Relaxed structures: LaY2In

Films of LaY2In with (100) faces were cut to different thicknesses. Each has the bulk's composition, and bare surfaces. The in-plane lattice was held at the bulk's, and all atoms relaxed.

The (100) surface of LaY2In (I-4m2), 4.8 Å film, relaxed in r2SCAN:
8
Lattice="4.8226 0 0 0 10.3381 0 0 0 15.3818" pbc="T T F"
Y 0 7.852 6.147
La 2.411 4.76 6.283
Y 2.411 0.383 6.735
In 0 2.512 7.292
In 2.411 7.681 8.09
Y 0 5.552 8.646
La 0 9.929 9.099
Y 2.411 2.683 9.235

The (100) surface of LaY2In (I-4m2), 4.8 Å film, relaxed in PBEsol:
8
Lattice="4.7635 0 0 0 10.0116 0 0 0 15.3818" pbc="T T F"
Y 0 7.599 6.215
La 2.382 4.623 6.301
Y 2.382 0.362 6.669
In 0 2.434 7.181
In 2.382 7.44 8.201
Y 0 5.368 8.713
La 0 9.629 9.081
Y 2.382 2.593 9.167

The (100) surface of LaY2In (I-4m2), 7.1 Å film, relaxed in r2SCAN:
12
Lattice="4.8226 0 0 0 10.3381 0 0 0 17.7635" pbc="T T F"
Y 2.411 0.447 6.187
La 2.411 4.863 6.221
In 0 2.538 6.691
Y 0 7.84 6.692
Y 2.411 2.541 8.882
Y 0 5.261 8.882
In 2.411 7.512 8.882
La 0 10.17 8.882
In 0 2.538 11.072
Y 0 7.84 11.071
La 2.411 4.863 11.543
Y 2.411 0.447 11.576

The (100) surface of LaY2In (I-4m2), 7.1 Å film, relaxed in PBEsol:
12
Lattice="4.7635 0 0 0 10.0116 0 0 0 17.7635" pbc="T T F"
La 2.382 4.787 6.303
Y 2.382 0.295 6.352
In 0 2.462 6.708
Y 0 7.6 6.678
Y 2.382 2.487 8.882
Y 0 5.081 8.882
In 2.382 7.359 8.882
La 0 9.849 8.882
In 0 2.462 11.055
Y 0 7.6 11.085
Y 2.382 0.295 11.412
La 2.382 4.787 11.46

The (100) surface of LaY2In (I-4m2), 9.5 Å film, relaxed in r2SCAN:
16
Lattice="4.8226 0 0 0 10.3381 0 0 0 20.1453" pbc="T T F"
La 2.411 4.813 6.18
Y 2.411 0.382 6.429
Y 0 7.846 6.451
In 0 2.519 6.805
In 2.411 7.685 8.617
Y 0 5.288 8.658
La 0 10.22 8.941
Y 2.411 2.599 9.069
Y 0 7.768 11.076
La 2.411 5.051 11.204
Y 2.411 0.119 11.487
In 0 2.516 11.528
In 2.411 7.688 13.34
Y 2.411 2.677 13.694
Y 0 5.552 13.716
La 0 9.982 13.965

The (100) surface of LaY2In (I-4m2), 9.5 Å film, relaxed in PBEsol:
16
Lattice="4.7635 0 0 0 10.0116 0 0 0 20.1453" pbc="T T F"
La 2.382 4.731 6.265
Y 2.382 0.311 6.468
Y 0 7.593 6.528
In 0 2.45 6.783
Y 0 5.082 8.744
In 2.382 7.451 8.685
La 0 9.915 8.939
Y 2.382 2.513 9.044
Y 0 7.519 11.102
La 2.382 4.91 11.206
Y 2.382 0.076 11.401
In 0 2.445 11.46
In 2.382 7.456 13.362
Y 2.382 2.587 13.617
Y 0 5.316 13.677
La 0 9.737 13.88
